Relaxed structures: SrNbO3

Superlattices of SrNbO3 and CaNbO3 were built with (001) interfaces. Each has n planes of Sr and then n of Ca, and n was varied. Each stands free: its atoms and lattice relaxed, so the two kinds of layer share one in-plane lattice. The two pure crystals are given unstrained, in the same structure.

SrCaNb2O6 (P4/mmm), 1 + 1 superlattice, unstable to distortion according to a learned potential, relaxed in r2SCAN:
{"group": "P4/mmm", "cell": {"a": 4.018, "c": 8.034}, "sites": [["Ca", "1a", 0, 0, 0], ["Nb", "2h", 0.5, 0.5, 0.2473], ["O", "1c", 0.5, 0.5, 0], ["O", "1d", 0.5, 0.5, 0.5], ["O", "4i", 0, 0.5, 0.2458], ["Sr", "1b", 0, 0, 0.5]]}

SrCaNb2O6 (P4/mmm), 1 + 1 superlattice, unstable to distortion according to a learned potential, relaxed in PBEsol:
{"group": "P4/mmm", "cell": {"a": 4.0, "c": 7.999}, "sites": [["Ca", "1a", 0, 0, 0], ["Nb", "2h", 0.5, 0.5, 0.2476], ["O", "1c", 0.5, 0.5, 0], ["O", "1d", 0.5, 0.5, 0.5], ["O", "4i", 0, 0.5, 0.2463], ["Sr", "1b", 0, 0, 0.5]]}

SrCaNb2O6 (P4/mmm), 2 + 2 superlattice, unstable to distortion according to a learned potential, relaxed in r2SCAN:
{"group": "P4/mmm", "cell": {"a": 4.018, "c": 16.068}, "sites": [["Ca", "2g", 0, 0, 0.1249], ["Nb", "1c", 0.5, 0.5, 0], ["Nb", "1d", 0.5, 0.5, 0.5], ["Nb", "2h", 0.5, 0.5, 0.2478], ["O", "2e", 0, 0.5, 0.5], ["O", "2f", 0, 0.5, 0], ["O", "2h", 0.5, 0.5, 0.1239], ["O", "2h", 0.5, 0.5, 0.3738], ["O", "4i", 0, 0.5, 0.2466], ["Sr", "2g", 0, 0, 0.3742]]}

SrCaNb2O6 (P4/mmm), 2 + 2 superlattice, unstable to distortion according to a learned potential, relaxed in PBEsol:
{"group": "P4/mmm", "cell": {"a": 4.001, "c": 15.999}, "sites": [["Ca", "2g", 0, 0, 0.1248], ["Nb", "1c", 0.5, 0.5, 0], ["Nb", "1d", 0.5, 0.5, 0.5], ["Nb", "2h", 0.5, 0.5, 0.2481], ["O", "2e", 0, 0.5, 0.5], ["O", "2f", 0, 0.5, 0], ["O", "2h", 0.5, 0.5, 0.124], ["O", "2h", 0.5, 0.5, 0.374], ["O", "4i", 0, 0.5, 0.247], ["Sr", "2g", 0, 0, 0.3743]]}
